Relaxed structures: HfZrSe2Te2

One point defect at a time was put into HfZrSe2Te2: Te vacancy (site 1 of 4); Se-on-Te antisite (site 1 of 4). The perfect cell has 24 atoms. Its lattice was held, and the atoms relaxed.

A neutral Te vacancy (site 1 of 4) in HfZrSe2Te2 (Pm), 24-atom cell, relaxed in r2SCAN+D3(BJ):
23
Lattice="-6.7088 -3.8801 0.0064 6.7088 -3.8801 -0.0064 -0.0128 3.8801 13.0759" pbc="T T T"
Te 4.465 -3.88 1.64
Te 1.127 -5.831 1.655
Te -2.255 -3.88 1.65
Te 1.127 -1.929 1.655
Se 2.197 -3.88 4.632
Te -1.148 -1.971 4.974
Te 5.56 -1.909 4.968
Se 2.333 0 5.29
Hf 0.354 -3.88 6.478
Zr 3.149 -2.25 6.492
Zr -3.56 -1.63 6.499
Hf 0.114 0 6.707
Se 1.054 -1.992 8.171
Se -5.655 -1.888 8.177
Te -2.225 0 8.435
Se -1.157 -1.938 11.419
Se -4.463 0 11.428
Se 2.243 0 11.416
Se -1.157 1.938 11.419
Zr -0.016 -3.88 12.87
Hf -3.368 -1.942 12.893
Hf 3.34 -1.938 12.887
Zr -0.014 0 12.9

A neutral Te vacancy (site 1 of 4) in HfZrSe2Te2 (Pm), 24-atom cell, relaxed in rVV10:
23
Lattice="-6.7621 -3.9114 0.0073 6.7621 -3.9114 -0.0073 -0.0146 3.9114 13.0922" pbc="T T T"
Te 1.149 -5.867 1.692
Te -2.272 -3.911 1.671
Te 4.488 -3.911 1.671
Te 1.149 -1.956 1.692
Te -1.143 -1.961 4.86
Te 5.62 -1.95 4.852
Se 2.237 -3.911 4.953
Se 2.3 0 5.122
Hf 0.146 -3.911 6.561
Zr 3.258 -2.06 6.561
Zr -3.504 -1.851 6.568
Hf 0.09 0 6.687
Se 1.078 -2 8.204
Se -5.684 -1.911 8.211
Te -2.253 0 8.444
Se -1.157 -1.963 11.392
Se -4.511 0 11.398
Se 2.259 0 11.377
Se -1.157 1.963 11.392
Zr -0.016 -3.911 12.905
Hf -3.393 -1.957 12.884
Hf 3.37 -1.955 12.877
Zr -0.015 0 12.896

A neutral Se-on-Te antisite (site 1 of 4) in HfZrSe2Te2 (Pm), 24-atom cell, relaxed in r2SCAN+D3(BJ):
24
Lattice="-6.7088 -3.8801 0.0064 6.7088 -3.8801 -0.0064 -0.0128 3.8801 13.0759" pbc="T T T"
Te 1.148 -5.818 1.648
Te -2.252 -3.88 1.628
Te 4.454 -3.88 1.626
Te 1.148 -1.942 1.648
Te -1.123 -1.935 4.85
Te 5.586 -1.945 4.843
Se 2.222 -3.88 5.127
Se 2.207 0 5.092
Zr -3.409 -1.963 6.635
Zr 3.3 -1.917 6.628
Hf 0.017 -3.88 6.676
Hf 0.059 0 6.65
Se -2.212 -3.88 8.141
Se -5.636 -1.939 8.171
Se 1.073 -1.941 8.165
Te -2.229 0 8.42
Se -1.141 -1.944 11.41
Se -4.467 0 11.413
Se 2.246 0 11.394
Se -1.141 1.944 11.41
Zr -0.011 -3.88 12.886
Hf -3.36 -1.943 12.863
Hf 3.349 -1.937 12.857
Zr -0.008 0 12.88

A neutral Se-on-Te antisite (site 1 of 4) in HfZrSe2Te2 (Pm), 24-atom cell, relaxed in rVV10:
24
Lattice="-6.7621 -3.9114 0.0073 6.7621 -3.9114 -0.0073 -0.0146 3.9114 13.0922" pbc="T T T"
Te 1.156 -5.865 1.687
Te -2.276 -3.911 1.662
Te 4.483 -3.911 1.661
Te 1.156 -1.957 1.687
Te -1.131 -1.953 4.827
Te 5.631 -1.959 4.82
Se 2.244 -3.911 5.099
Se 2.227 0 5.062
Zr -3.431 -1.976 6.64
Zr 3.331 -1.936 6.633
Hf 0.016 -3.911 6.696
Hf 0.072 0 6.663
Se -2.23 -3.911 8.187
Se -5.675 -1.956 8.22
Se 1.087 -1.955 8.213
Te -2.251 0 8.459
Se -1.15 -1.96 11.392
Se -4.513 0 11.392
Se 2.253 0 11.369
Se -1.15 1.96 11.392
Zr -0.017 -3.911 12.902
Hf -3.392 -1.96 12.869
Hf 3.37 -1.952 12.862
Zr -0.014 0 12.897
